Monoclinic IrPtNi2GeSi3 from first principles

IrPtNi2GeSi3 was modelled from Pt2Ni2GeSi3 (Pm; itself made from PtSi by substitution) by making a 1 + 1 superlattice of Pt and Ir (100) planes (on the ordered crystal's own axes).

We optimised the atoms and lattice with plane-wave PBEsol in VASP, keeping the symmetry. For comparison we relaxed it with the machine-learned potential PET-OMat-S.

Computing times, on virtual CPUs of a shared server
Method | k-points | One run
PBEsol (VASP) | 10×7×6 | 3.4 min on 2 CPUs
r2SCAN (VASP) | 10×7×6 | 2.3 min on 12 CPUs
PET-OMat-S | n/a | under 1 s on 1 CPU
One run is the wall time to compute the 8-atom cell from scratch, at fixed geometry with those k-points, plus any analysis of its bands, orbitals and charges, which differs between methods.

The density of states is a broadened average over interpolated bands, and can be 20% or more from the value at the Fermi level itself. The properties listed below are for a state with no moment on Ni.

The crystal is monoclinic (Pm). Its primitive cell in JSON:
{"lattice_angstrom": [[-3.4022, 0.0, 0.0], [0.0, -0.0301, -5.3781], [0.0, -5.888, -0.0097]], "species": ["Si", "Si", "Si", "Ni", "Ni", "Ge", "Ir", "Pt"], "fractional": [[0.0, 0.3248, 0.9093], [0.5, 0.673, 0.0615], [0.5, 0.1866, 0.4333], [0.5, 0.4971, 0.7001], [0.5, 0.0147, 0.8063], [0.0, 0.8138, 0.6002], [0.0, 0.4935, 0.3083], [0.0, 0.9964, 0.181]]}

At 0 K, PET-OMat-S finds it unstable, with imaginary vibration in a supercell of 32 atoms (down to 49i cm⁻¹).

Property | Method and value
Formation energy (eV/atom) | PBEsol gives −0.614, PET-OMat-S gives −0.531
Volume per atom (Å³) | PBEsol gives 13.47, PET-OMat-S gives 13.87
Bulk modulus (GPa) | PET-OMat-S gives 171
Density of states within 0.4 eV of E_F (states/eV per atom) | PBEsol gives 0.26

It has no band gap in PBEsol.